Relaxed structures: NbWMo2

Biaxial strain was applied to NbWMo2 in the (001) plane. Positive strain is tensile. Indices refer to the conventional cell of the ordered crystal (Pm). The atoms and the rest of the lattice relaxed, so that the only stress is the imposed one.

NbWMo2 (Pm), relaxed in PBE (VASP):
{"group": "Pm", "cell": {"a": 5.322, "b": 4.526, "c": 5.527, "beta": 100.01}, "sites": [["Mo", "1a", 0.0026, 0, 0.0002], ["Mo", "1a", 0.4937, 0, 0.248], ["Mo", "1a", 0.5028, 0, 0.7503], ["Mo", "1b", 0.748, 0.5, 0.6262], ["Nb", "1a", 0.999, 0, 0.5016], ["Nb", "1b", 0.7513, 0.5, 0.1253], ["W", "1b", 0.2456, 0.5, 0.873], ["W", "1b", 0.2571, 0.5, 0.3752]]}

NbWMo2 (Pm), -3% biaxial strain in the (001) plane, relaxed in PBE (VASP):
{"group": "Pm", "cell": {"a": 5.163, "b": 4.39, "c": 5.711, "beta": 99.81}, "sites": [["Mo", "1a", 0.0022, 0, 0], ["Mo", "1a", 0.4943, 0, 0.2481], ["Mo", "1a", 0.5027, 0, 0.7506], ["Mo", "1b", 0.7482, 0.5, 0.6262], ["Nb", "1a", 0.9987, 0, 0.5016], ["Nb", "1b", 0.7512, 0.5, 0.1249], ["W", "1b", 0.246, 0.5, 0.873], ["W", "1b", 0.2568, 0.5, 0.3755]]}

NbWMo2 (Pm), -1.5% biaxial strain in the (001) plane, relaxed in PBE (VASP):
{"group": "Pm", "cell": {"a": 5.243, "b": 4.458, "c": 5.615, "beta": 99.91}, "sites": [["Mo", "1a", 0.0024, 0, 0.0001], ["Mo", "1a", 0.4939, 0, 0.248], ["Mo", "1a", 0.5028, 0, 0.7505], ["Mo", "1b", 0.7481, 0.5, 0.6262], ["Nb", "1a", 0.9988, 0, 0.5016], ["Nb", "1b", 0.7513, 0.5, 0.1252], ["W", "1b", 0.2457, 0.5, 0.873], ["W", "1b", 0.257, 0.5, 0.3754]]}

NbWMo2 (Pm), +1.5% biaxial strain in the (001) plane, relaxed in PBE (VASP):
{"group": "Pm", "cell": {"a": 5.402, "b": 4.594, "c": 5.455, "beta": 100.22}, "sites": [["Mo", "1a", 0.0029, 0, 0.0004], ["Mo", "1a", 0.4933, 0, 0.2481], ["Mo", "1a", 0.5028, 0, 0.7503], ["Mo", "1b", 0.7479, 0.5, 0.6263], ["Nb", "1a", 0.9992, 0, 0.5016], ["Nb", "1b", 0.7513, 0.5, 0.1255], ["W", "1b", 0.2454, 0.5, 0.8729], ["W", "1b", 0.2572, 0.5, 0.3751]]}

NbWMo2 (Pm), +3% biaxial strain in the (001) plane, relaxed in PBE (VASP):
{"group": "Pm", "cell": {"a": 5.397, "b": 4.662, "c": 5.482, "beta": 100.57}, "sites": [["Mo", "1a", 0.0005, 0, 0.0032], ["Mo", "1a", 0.2481, 0, 0.4929], ["Mo", "1a", 0.7502, 0, 0.5028], ["Mo", "1b", 0.6263, 0.5, 0.7477], ["Nb", "1a", 0.5015, 0, 0.9994], ["Nb", "1b", 0.1257, 0.5, 0.7513], ["W", "1b", 0.375, 0.5, 0.2574], ["W", "1b", 0.8728, 0.5, 0.2452]]}

NbWMo2 (Pm), +3% biaxial strain in the (001) plane, other dimensions held, relaxed in PBE (VASP):
{"group": "Pm", "cell": {"a": 5.482, "b": 4.662, "c": 5.532, "beta": 100.31}, "sites": [["Mo", "1a", 0.0036, 0, 0.0002], ["Mo", "1a", 0.4924, 0, 0.2481], ["Mo", "1a", 0.5028, 0, 0.7505], ["Mo", "1b", 0.7475, 0.5, 0.6264], ["Nb", "1a", 0.9995, 0, 0.5015], ["Nb", "1b", 0.7514, 0.5, 0.1257], ["W", "1b", 0.245, 0.5, 0.8727], ["W", "1b", 0.2578, 0.5, 0.375]]}
